Relaxed structures: TaMoIn6

Biaxial strain was applied to TaMoIn6 in the (100) plane. Positive strain is tensile. The atoms and the rest of the lattice relaxed, so that the only stress is the imposed one.

TaMoIn6 (P4/mmm), +0.5% biaxial strain in the (100) plane, spin-polarized, relaxed in PBE (Quantum ESPRESSO):
{"group": "Pmmm", "cell": {"a": 4.208, "b": 4.249, "c": 9.438}, "sites": [["In", "1c", 0, 0, 0.5], ["In", "1f", 0.5, 0.5, 0], ["In", "2r", 0, 0.5, 0.2471], ["In", "2s", 0.5, 0, 0.2459], ["Mo", "1a", 0, 0, 0], ["Ta", "1h", 0.5, 0.5, 0.5]]}

TaMoIn6 (P4/mmm), +1% biaxial strain in the (100) plane, spin-polarized, relaxed in PBE (Quantum ESPRESSO):
{"group": "Pmmm", "cell": {"a": 4.188, "b": 4.27, "c": 9.485}, "sites": [["In", "1c", 0, 0, 0.5], ["In", "1f", 0.5, 0.5, 0], ["In", "2r", 0, 0.5, 0.2477], ["In", "2s", 0.5, 0, 0.2454], ["Mo", "1a", 0, 0, 0], ["Ta", "1h", 0.5, 0.5, 0.5]]}

TaMoIn6 (P4/mmm), +1.5% biaxial strain in the (100) plane, spin-polarized, relaxed in PBE (Quantum ESPRESSO):
{"group": "Pmmm", "cell": {"a": 4.167, "b": 4.292, "c": 9.532}, "sites": [["In", "1c", 0, 0, 0.5], ["In", "1f", 0.5, 0.5, 0], ["In", "2r", 0, 0.5, 0.2485], ["In", "2s", 0.5, 0, 0.2447], ["Mo", "1a", 0, 0, 0], ["Ta", "1h", 0.5, 0.5, 0.5]]}

TaMoIn6 (P4/mmm), +1.5% biaxial strain in the (100) plane, other dimensions held, spin-polarized, relaxed in PBE (Quantum ESPRESSO):
{"group": "Pmmm", "cell": {"a": 4.228, "b": 4.292, "c": 9.532}, "sites": [["In", "1c", 0, 0, 0.5], ["In", "1f", 0.5, 0.5, 0], ["In", "2r", 0, 0.5, 0.2475], ["In", "2s", 0.5, 0, 0.2455], ["Mo", "1a", 0, 0, 0], ["Ta", "1h", 0.5, 0.5, 0.5]]}
